Relaxed structures: ZnSnS3

In ZnSnS3, every Zn atom was replaced by Mg or Cu. Each began in the structure of ZnSnS3, and the atoms and the lattice relaxed within its symmetry.

ZnSnS3 (R-3), relaxed in r2SCAN+D3(BJ) (VASP):
{"group": "R-3", "cell": {"a": 6.358, "c": 18.166}, "sites": [["S", "18f", 0.0069, 0.6477, 0.9159], ["Sn", "6c", 0, 0, 0.3364], ["Zn", "6c", 0, 0, 0.0849]]}

MgSnS3 (R-3), relaxed in rev-vdW-DF2 (VASP):
{"group": "R-3", "cell": {"a": 6.486, "c": 17.435}, "sites": [["Mg", "6c", 0, 0, 0.1446], ["S", "18f", 0.0066, 0.3045, 0.2486], ["Sn", "6c", 0, 0, 0.3492]]}

CuSnS3 (R-3), relaxed in rev-vdW-DF2 (VASP):
{"group": "R-3", "cell": {"a": 6.267, "c": 18.493}, "sites": [["Cu", "6c", 0, 0, 0.0759], ["S", "18f", 0.0047, 0.6525, 0.914], ["Sn", "6c", 0, 0, 0.3352]]}
